Relaxed structures: Ga2InP2As

Films of Ga2InP2As with (010) faces were cut to different thicknesses. Each has the bulk's composition, and bare surfaces. Indices refer to the conventional cell of the ordered crystal (Imm2). The in-plane lattice was held at the bulk's, and all atoms relaxed.

The (010) surface of Ga2InP2As (Imm2), 6.0 Å film, relaxed in PBEsol:
6
Lattice="5.6639 0 0 0 3.9778 0 0 0 17.2268" pbc="T T F"
P 4.31 1.989 6.303
Ga 5.402 0 6.915
As 1.477 0 8.613
In 3.17 1.989 8.613
Ga 5.402 0 10.312
P 4.31 1.989 10.924

The (010) surface of Ga2InP2As (Imm2), 12.0 Å film, relaxed in PBEsol:
12
Lattice="5.6639 0 0 0 3.9778 0 0 0 23.2308" pbc="T T F"
P 4.257 1.989 6.28
Ga 5.316 0 6.956
In 3.01 1.989 8.515
As 1.365 0 8.659
Ga 0.059 0 10.745
P 4.401 1.989 10.681
P 1.569 0 12.55
Ga 2.891 1.989 12.486
As 4.197 1.989 14.572
In 0.178 0 14.715
Ga 2.484 1.989 16.274
P 1.425 0 16.951

The (010) surface of Ga2InP2As (Imm2), 18.0 Å film, relaxed in PBEsol:
18
Lattice="5.6639 0 0 0 3.9778 0 0 0 29.2348" pbc="T T F"
P 4.217 1.989 6.288
Ga 5.281 0 6.951
In 2.984 1.989 8.533
As 1.336 0 8.645
Ga 0.031 0 10.724
P 4.372 1.989 10.701
P 1.554 0 12.515
Ga 2.87 1.989 12.522
In 0.128 0 14.617
As 4.14 1.989 14.617
P 1.554 0 16.72
Ga 2.87 1.989 16.713
Ga 0.031 0 18.511
P 4.372 1.989 18.534
As 1.336 0 20.59
In 2.984 1.989 20.702
Ga 5.281 0 22.284
P 4.217 1.989 22.947
